Crystal record: Ag2Co5 (I4/mmm)

This crystal was derived from Ag2Cu5 (I4/mmm) by replacing Cu by Co.

Method
PBEsol: plane-wave DFT, gave the structure
MACE-MPA-0: machine-learned potential, relaxed for itself
r2SCAN: meta-GGA DFT, relaxed for itself

Computing times, on virtual CPUs of a shared Intel Xeon server
Method | k-points | One run
PBEsol | 13×13×13 | 3.3 min on 2 CPUs
r2SCAN | 13×13×13 | 2.4 min on 2 CPUs
MACE-MPA-0 | n/a | under 1 s on 1 CPU
PBEsol+DMFT (w2dynamics) | 14×14×14 | not given
One run is the wall time to compute the 7-atom cell from scratch, at fixed geometry with those k-points, plus any analysis of its bands, orbitals and charges, which differs between methods. DMFT's k-points and times are for primitive cells, which can have fewer atoms, and one run covers its bands and all the iterations of its loop.

A machine-learned potential finds that this structure, once disturbed, distorts and gains at least 12 meV per atom. The density of states is a broadened average over interpolated bands, and can be 20% or more from the value at the Fermi level itself. Bulk Ag2Co5 was computed with parallel spins. At its relaxed geometry under PBEsol, the lower of two antiparallel starts ends within 15 meV per magnetic atom, so the true order is left open. A review of the runs doubts the spin moment per atom, density of states, bulk modulus, shear modulus and formation energy from r2SCAN, as this method may have relaxed the cell to another structure than the given one.

Structure
Tetragonal, I4/mmm (No. 139), with a = 2.634 Å, c = 24.774 Å
Co 2a (0, 0, 0), 4e (0, 0, 0.1237), 4e (0, 0, 0.4364)
Ag 4e (0, 0, 0.2955)

Properties
Formation energy (eV/atom): PBEsol gives 0.191, MACE-MPA-0 gives 0.171, r2SCAN gives 0.123
Spin moment per atom (μB): PBEsol gives 1.19, r2SCAN gives 1.36
Volume per atom (Å³): PBEsol gives 12.27, MACE-MPA-0 gives 13.01, r2SCAN gives 12.82
Bulk modulus (GPa): PBEsol gives 180, MACE-MPA-0 gives 131, r2SCAN gives 152
Density of states at E_F (states/eV per atom): PBEsol gives 1.11, r2SCAN gives 0.71
Shear modulus (GPa): PBEsol gives 62, MACE-MPA-0 gives 45, r2SCAN gives 62
Debye temperature from elasticity (K): PBEsol gives 364, MACE-MPA-0 gives 312, r2SCAN gives 364

It has no band gap in PBEsol, and the states at the Fermi level are mainly Co d. The hybrid HSE06 in a DFT program has no result, as it relaxes the crystal to another structure. Dynamical mean-field theory (PBEsol+DMFT in w2dynamics; U = 7.3 eV and J = 0.88 eV on Co d) describes the paramagnet at 600 K. Such results depend on U and J. The paramagnet is a metal whose quasiparticles are damped, so its mass enhancement is rough. It has a mass enhancement of 3.2 and unscreened d moments of up to 1.1 μB.

Stability
At 0 K, PBEsol finds no imaginary vibration at the zone centre. In PBEsol it is unstable against its elements.